Relaxed structures: Zr12PS19Te4

A second P atom was put on S sites at different distances from the first, in P-doped Zr3S5Te. All runs used one cell of 36 atoms, in which the atoms and the in-plane lattice relaxed.

A sheet of Zr12PS19Te4, relaxed in r2SCAN:
36
Lattice="12.9415 0 0 -6.4708 11.2055 0 0 0 16.3318" pbc="T T F"
P 2.102 0 6.445
S 8.575 0 6.527
S 5.426 1.849 6.511
S 11.863 1.83 6.519
S 2.189 3.798 6.524
S 8.655 3.783 6.543
S -1.12 5.593 6.539
S 5.35 5.613 6.539
S 2.185 7.423 6.543
S 8.66 7.407 6.524
S -1.045 9.357 6.511
S 5.392 9.376 6.519
Zr 4.208 0 7.856
Zr 10.739 0 7.904
Zr 1.131 1.874 7.866
Zr 7.57 1.915 7.906
Zr -2.119 3.68 7.931
Zr 4.341 3.683 7.908
Zr 1.024 5.588 7.932
Zr 7.495 5.617 7.932
Zr -2.13 7.522 7.908
Zr 4.352 7.525 7.931
Zr -5.34 9.332 7.866
Zr 1.099 9.29 7.906
S 3.244 1.872 9.34
S -3.226 9.334 9.34
S 9.702 1.862 9.356
S -0.001 3.729 9.36
S 6.469 3.727 9.355
S -0.002 7.478 9.355
S 6.469 7.476 9.36
S 3.231 9.344 9.356
Te 6.462 0 9.831
Te 12.936 0 9.829
Te -3.234 5.609 9.854
Te 3.236 5.596 9.854

A sheet of Zr12PS19Te4, relaxed in PBEsol:
36
Lattice="12.6973 0 0 -6.3486 10.997 0 0 0 16.3318" pbc="T T F"
P 2.06 0 6.432
S 8.414 0 6.511
S 5.32 1.819 6.493
S 11.64 1.794 6.502
S 2.148 3.724 6.507
S 8.491 3.711 6.526
S -1.096 5.488 6.523
S 5.253 5.509 6.523
S -4.2 7.273 6.507
S 2.142 7.286 6.526
S -1.029 9.178 6.493
S 5.292 9.203 6.502
Zr 4.138 0 7.854
Zr 10.536 0 7.903
Zr 1.105 1.844 7.871
Zr 7.424 1.878 7.906
Zr -2.08 3.611 7.927
Zr 4.258 3.617 7.908
Zr 1.009 5.484 7.929
Zr 7.358 5.513 7.929
Zr -2.091 7.38 7.908
Zr 4.269 7.386 7.927
Zr 1.076 9.119 7.906
Zr -5.244 9.153 7.871
S 3.185 1.835 9.364
S 9.517 1.827 9.378
S 0.001 3.655 9.383
S 6.348 3.659 9.378
S -0.001 7.338 9.378
S 6.35 7.342 9.383
S -3.164 9.162 9.364
S 3.168 9.17 9.378
Te 6.331 0 9.834
Te 12.691 0 9.838
Te -3.172 5.502 9.858
Te 3.177 5.495 9.858

A sheet of Zr6PS9Te2, close pair, relaxed in r2SCAN:
36
Lattice="12.8524 0.1311 0 -6.3126 11.1961 0 0 0 16.3318" pbc="T T F"
S 8.728 3.855 6.392
S 8.599 7.621 6.445
S -1.026 9.486 6.392
S 2.3 11.257 6.445
S 5.319 1.942 6.457
S -0.978 5.577 6.457
S 5.315 5.664 6.506
S 2.248 7.435 6.506
S 5.437 9.418 6.547
P 1.504 0.373 6.644
P -0.429 1.489 6.644
S 2.171 3.76 6.775
Zr 7.547 1.993 7.728
Zr 7.537 5.673 7.749
Zr -2.048 7.532 7.728
Zr 1.145 9.363 7.749
Zr 4.109 0.127 7.802
Zr -1.944 3.622 7.802
Zr 4.351 3.805 7.969
Zr 1.12 5.671 7.969
Zr 4.383 7.591 7.952
Zr 7.549 9.399 8.005
Zr 4.366 11.237 8.005
Zr 1.149 1.99 8.662
S 9.679 2.012 9.198
S 6.584 3.818 9.245
S 0.014 7.611 9.245
S -3.097 9.388 9.198
S 6.51 7.481 9.33
S 3.224 9.378 9.33
S 3.466 1.875 9.534
S -0.109 3.939 9.534
Te 6.4 0.095 9.642
Te -3.118 5.591 9.642
Te 3.278 5.678 9.918
Te 6.433 11.142 10.128

A sheet of Zr6PS9Te2, close pair, relaxed in PBEsol:
36
Lattice="12.6125 0.1226 0 -6.2 10.984 0 0 0 16.3318" pbc="T T F"
S 5.21 1.906 6.435
S 8.568 3.764 6.369
S -0.954 5.465 6.435
S 8.422 7.49 6.43
S -1.024 9.302 6.369
S 2.276 11.038 6.43
S 5.212 5.557 6.479
S 2.206 7.292 6.479
S 5.35 9.266 6.546
P 1.505 0.387 6.66
P -0.417 1.497 6.66
S 2.115 3.663 6.76
Zr 7.397 1.938 7.727
Zr 7.398 5.552 7.73
Zr -2.02 7.375 7.727
Zr 1.11 9.183 7.73
Zr 4.001 0.109 7.775
Zr -1.906 3.519 7.775
Zr 4.295 7.44 7.932
Zr 4.268 3.724 7.963
Zr 1.091 5.559 7.963
Zr 7.406 9.201 8.04
Zr 4.265 11.014 8.04
Zr 1.142 1.979 8.69
S 9.479 1.98 9.235
S -3.024 9.199 9.235
S 6.466 3.745 9.258
S 0.01 7.472 9.258
S 6.385 7.319 9.354
S 3.146 9.189 9.354
Te 6.27 0.085 9.636
S 3.437 1.836 9.553
S -0.128 3.895 9.553
Te -3.061 5.473 9.636
Te 3.22 5.577 9.912
Te 6.31 10.929 10.147

A sheet of Zr6PS9Te2, middle pair, relaxed in r2SCAN:
36
Lattice="12.9484 0.0707 0 -6.4129 11.2324 0 0 0 16.3318" pbc="T T F"
S -0.955 1.759 6.449
S 8.57 3.87 6.423
S -1.06 5.714 6.371
S 8.589 0.066 6.456
S 5.291 5.631 6.535
S 2.273 7.523 6.522
S -1.016 9.455 6.504
P 2.069 0.018 6.604
S 5.347 1.884 6.59
S 8.719 7.467 6.604
S 5.483 9.4 6.565
S 2.162 3.773 6.665
Zr 10.851 3.723 7.536
Zr 7.358 5.648 7.789
Zr 1.144 9.38 7.847
Zr 7.579 1.954 7.867
Zr 1.031 5.677 7.858
Zr -2.031 7.587 7.87
Zr 4.316 11.278 7.854
Zr 4.232 0.033 7.97
Zr 1.117 1.8 8.016
Zr 4.354 7.626 8.006
Zr -5.279 9.317 7.973
Zr 4.283 3.709 8.065
S 9.74 1.972 9.17
S 6.556 3.839 9.337
S 0.096 7.604 9.296
S 3.28 9.461 9.342
S 6.543 7.443 9.368
S -3.132 9.279 9.389
S 3.236 1.888 9.471
P -0.372 4.077 9.459
Te 6.527 0.066 9.825
Te -2.511 5.338 9.914
Te 3.197 5.678 9.881
Te 6.463 11.283 9.886

A sheet of Zr6PS9Te2, middle pair, relaxed in PBEsol:
36
Lattice="12.6678 0.0763 0 -6.2679 11.0129 0 0 0 16.3318" pbc="T T F"
S -1.038 5.605 6.327
S 8.405 0.06 6.437
S -0.917 1.695 6.421
S 8.355 3.793 6.388
S 2.25 7.38 6.497
S -0.996 9.291 6.48
P 2.001 0.049 6.621
S 5.219 1.852 6.575
S 2.141 3.684 6.631
S 5.23 5.525 6.57
S 8.506 7.354 6.575
S 5.377 9.211 6.557
Zr 10.606 3.645 7.477
Zr 1.028 5.569 7.808
Zr -2.001 7.448 7.837
Zr 1.119 9.188 7.843
Zr 7.415 1.912 7.862
Zr 7.279 5.543 7.87
Zr 4.225 11.054 7.854
Zr 4.14 0.049 7.988
Zr 4.289 7.47 8.024
Zr -5.163 9.15 8
Zr 1.07 1.822 8.066
Zr 4.214 3.659 8.071
S 9.538 1.954 9.179
S 0.088 7.429 9.3
S 6.434 3.744 9.387
P -0.368 3.974 9.428
S 6.417 7.314 9.43
S -3.044 9.091 9.413
S 3.208 9.28 9.37
S 3.174 1.866 9.508
Te 6.388 0.053 9.836
Te -2.531 5.232 9.844
Te 3.098 5.567 9.888
Te 6.31 11.08 9.916

A sheet of Zr6PS9Te2, far pair, relaxed in r2SCAN:
36
Lattice="12.8938 0.0496 0 -6.404 11.2718 0 0 0 16.3318" pbc="T T F"
S -1.006 1.894 6.36
S 5.466 9.39 6.386
P 2.059 0.02 6.538
S 8.408 0.105 6.484
S 2.273 3.814 6.534
S -1.063 5.704 6.466
S 8.685 7.399 6.478
S 2.213 7.522 6.466
S 5.389 5.573 6.616
S -1.054 9.453 6.561
S 5.472 1.843 6.734
S 8.595 3.764 6.671
Zr 4.239 11.287 7.516
Zr -5.218 9.206 7.687
Zr -2.04 3.73 7.79
Zr 1.092 5.642 7.841
Zr 1.13 1.961 7.861
Zr -2.04 7.554 7.94
Zr 4.371 7.59 7.868
Zr 1.118 9.342 7.892
Zr -2.272 11.276 7.981
Zr 4.365 3.734 8.054
Zr 7.526 5.61 8.059
Zr 7.568 1.867 8.164
S 3.303 9.457 9.176
S 0.03 3.88 9.278
S 0.068 7.535 9.33
S 6.504 7.65 9.301
S -3.286 9.338 9.338
P 10.047 1.792 9.413
S 3.136 1.893 9.421
S 6.491 3.783 9.507
Te -3.125 5.606 9.848
Te 3.237 5.726 9.844
Te 12.183 0.591 9.935
Te 0.057 11.203 9.936

A sheet of Zr6PS9Te2, far pair, relaxed in PBEsol:
36
Lattice="12.6462 0.0644 0 -6.2671 11.0379 0 0 0 16.3318" pbc="T T F"
S -0.978 1.853 6.324
S 2.171 7.375 6.448
S 5.384 9.179 6.354
P 2.043 0.01 6.514
S 8.223 0.114 6.454
S 2.25 3.749 6.511
S -1.049 5.601 6.453
S 8.501 7.303 6.518
S 8.417 3.707 6.645
S 5.301 5.465 6.602
S -1.038 9.254 6.551
S 5.376 1.814 6.72
Zr 4.17 11.049 7.467
Zr 1.122 1.919 7.84
Zr -1.995 3.657 7.764
Zr 1.074 5.526 7.838
Zr -5.143 9.07 7.777
Zr 4.292 7.442 7.865
Zr 1.1 9.152 7.889
Zr -2.013 7.408 7.968
Zr -2.188 11.055 7.994
Zr 4.29 3.672 8.063
Zr 7.391 5.526 8.067
Zr 7.442 1.851 8.16
S 3.258 9.289 9.186
S 0.021 3.783 9.292
P 9.868 1.733 9.403
S 3.071 1.866 9.441
S 0.08 7.384 9.361
S 6.362 7.504 9.355
S -3.208 9.159 9.398
S 6.374 3.72 9.533
Te 12.02 0.525 9.863
Te -3.047 5.46 9.865
Te 3.164 5.62 9.854
Te 0.067 10.982 9.942
